Relaxed structures: CdMgZn2Se4

One point defect at a time was put into CdMgZn2Se4: Mg vacancy; Zn vacancy; Cd-on-Zn antisite. The perfect cell has 32 atoms. Its lattice was held, and the atoms relaxed.

A neutral Mg vacancy in CdMgZn2Se4 (P-42m), 32-atom cell, spin-polarized, relaxed in PBE (VASP):
{"group": "I-42m", "cell": {"a": 11.782, "c": 11.936}, "sites": [["Cd", "8i", 0.2401, 0.2401, 0.5023], ["Mg", "2a", 0, 0, 0], ["Mg", "4c", 0, 0.5, 0], ["Se", "8i", 0.1117, 0.1117, 0.6343], ["Se", "8i", 0.126, 0.126, 0.1298], ["Se", "16j", 0.1211, 0.3752, 0.3657], ["Zn", "16j", 0.0028, 0.2464, 0.7511]]}

A neutral Zn vacancy in CdMgZn2Se4 (P-42m), 32-atom cell, spin-polarized, relaxed in PBE (VASP):
{"group": "I222", "cell": {"a": 11.782, "b": 11.782, "c": 11.936}, "sites": [["Cd", "8k", 0.0037, 0.245, 0.7572], ["Mg", "8k", 0.25, 0.0025, 0.7537], ["Se", "8k", 0.1258, 0.3754, 0.6168], ["Se", "8k", 0.126, 0.1207, 0.3807], ["Se", "8k", 0.1285, 0.3772, 0.1156], ["Se", "8k", 0.1296, 0.1198, 0.8911], ["Zn", "2b", 0, 0.5, 0.5], ["Zn", "2c", 0, 0, 0.5], ["Zn", "2d", 0, 0.5, 0], ["Zn", "8k", 0.2487, 0.25, 0.4962]]}

A neutral Cd-on-Zn antisite in CdMgZn2Se4 (P-42m), 32-atom cell, relaxed in PBE (VASP):
{"group": "I222", "cell": {"a": 11.782, "b": 11.782, "c": 11.936}, "sites": [["Cd", "2b", 0, 0.5, 0.5], ["Cd", "8k", 0.0006, 0.2475, 0.248], ["Mg", "8k", 0.2473, 0.0002, 0.748], ["Se", "8k", 0.1265, 0.3794, 0.117], ["Se", "8k", 0.1271, 0.1226, 0.385], ["Se", "8k", 0.1283, 0.1214, 0.885], ["Se", "8k", 0.136, 0.3701, 0.6236], ["Zn", "2a", 0, 0, 0], ["Zn", "2c", 0, 0, 0.5], ["Zn", "2d", 0, 0.5, 0], ["Zn", "8k", 0.2471, 0.2527, 0.0004]]}
